Tetragonal W3MoCu2Ga10 from first principles

W3MoCu2Ga10 was built from W3MoCu2Al10 (P4/mmm; itself made from W2CuAl5 by substitution) by replacing Al by Ga.

PBEsol: plane-wave DFT (VASP), gave the structure
PET-OMat-S: machine-learned potential, relaxed for itself
r2SCAN: meta-GGA DFT (GPAW), at the PBEsol geometry

Computing times, on virtual CPUs of a shared Intel Xeon server
Method | k-points | One run
PBEsol (VASP) | 6×6×4 | not given
r2SCAN (GPAW) | 6×6×4 | 3.5 min on 8 CPUs
PET-OMat-S | n/a | under 1 s on 1 CPU
One run is the wall time to compute the 16-atom cell from scratch, at fixed geometry with those k-points, plus any analysis of its bands, orbitals and charges, which differs between methods.

The density of states is a broadened average over interpolated bands, and can be 20% or more from the value at the Fermi level itself.

The crystal is tetragonal (P4/mmm). Its primitive cell in POSCAR format:
W3MoCu2Ga10
1.0
-5.2543 0 0
0 -5.2543 0
0 0 8.3424
Ga Cu Mo W
10 2 1 3
Direct
0.7499 0.2501 0.2623
0.2501 0.2501 0.7377
0.2501 0.2501 0.2623
0.7499 0.2501 0.7377
0 0.5 0
0.2501 0.7499 0.2623
0.7499 0.7499 0.7377
0.7499 0.7499 0.2623
0.2501 0.7499 0.7377
0.5 0 0
0 0 0.5
0.5 0.5 0.5
0.5 0.5 0
0 0 0
0 0.5 0.5
0.5 0 0.5

Property | Method and value
Formation energy (eV/atom) | PBEsol gives −0.012, PET-OMat-S gives 0.055
Volume per atom (Å³) | PBEsol gives 14.39, PET-OMat-S gives 15.01
Bulk modulus (GPa) | PET-OMat-S gives 142
Density of states within 0.4 eV of E_F (states/eV per atom) | PBEsol gives 0.23, r2SCAN gives 0.17

It has no band gap in PBEsol, and the states at the Fermi level are mainly W d and Mo d.

At 0 K, PET-OMat-S finds no imaginary vibration in a supercell of 64 atoms.